Monoclinic Pb4SeS2 from first principles

Pb4SeS2 was modelled from Ca4S3 (R-3m) by replacing Ca by Pb, then replacing 33.3% of the S by Se in an ordered pattern.

How was it computed?
PBEsol: plane-wave DFT, gave the structure
HSE06: hybrid DFT, relaxed for itself
SevenNet-l3i5: machine-learned potential, relaxed for itself
r2SCAN: meta-GGA DFT, relaxed for itself

Computing times, on virtual CPUs of a shared AMD EPYC server
Method | k-points | One run
PBEsol | 9×5×9 | 2.4 min on 2 CPUs
r2SCAN | 9×5×9 | 98 s on 2 CPUs
HISS | 9×5×9 | 2.7 min on 16 CPUs
HSE06 | 9×5×9 | 2.9 min on 16 CPUs
SevenNet-l3i5 | n/a | under 1 s on 1 CPU
One run is the wall time to compute the 14-atom cell from scratch, at fixed geometry with those k-points, plus any analysis of its bands, orbitals and charges, which differs between methods.

The formation energy's elemental references include the S8 molecule. HSE06 tends to make a metal's bands too wide and its moments too large, so a GGA is often nearer to measurement. The density of states is a broadened average over interpolated bands, and can be 20% or more from the value at the Fermi level itself.

What does the calculation predict?
Property | PBEsol | HSE06 | SevenNet-l3i5 | r2SCAN
Formation energy (eV/atom) | −0.355 | −0.342 | −0.365 | −0.442
Volume per atom (Å³) | 27.12 | 28.13 | 29.72 | 28.25
Density of states within 0.4 eV of E_F (states/eV per atom) | 0.34 | 0.31 | n/a | 0.35

It has no band gap in PBEsol, and the states at the Fermi level are mainly Pb p. It has none in HISS or HSE06 either.

What is known of its stability?
At 0 K, SevenNet-l3i5 finds a vibration that is very soft or unstable.

Where are the atoms?
The crystal is monoclinic (C2/m). Its primitive cell in extended XYZ format, in Å:
14
Lattice="-3.9997 0 0 0 -6.8926 -0.0021 -1.9999 1.1526 13.772" pbc="T T T"
S -2 -5.734 13.687
S -2 -3.453 0.082
S -2 -3.452 9.993
S -2 -5.734 3.776
Se -4 -0.023 10.036
Se -4 -2.271 3.735
Pb -4 0.088 5.553
Pb -2 -3.488 5.543
Pb -2 -5.698 8.226
Pb -4 -2.381 8.218
Pb -4 -4.643 1.841
Pb -2 -1.092 1.763
Pb -2 -1.202 12.007
Pb -4 -4.543 11.927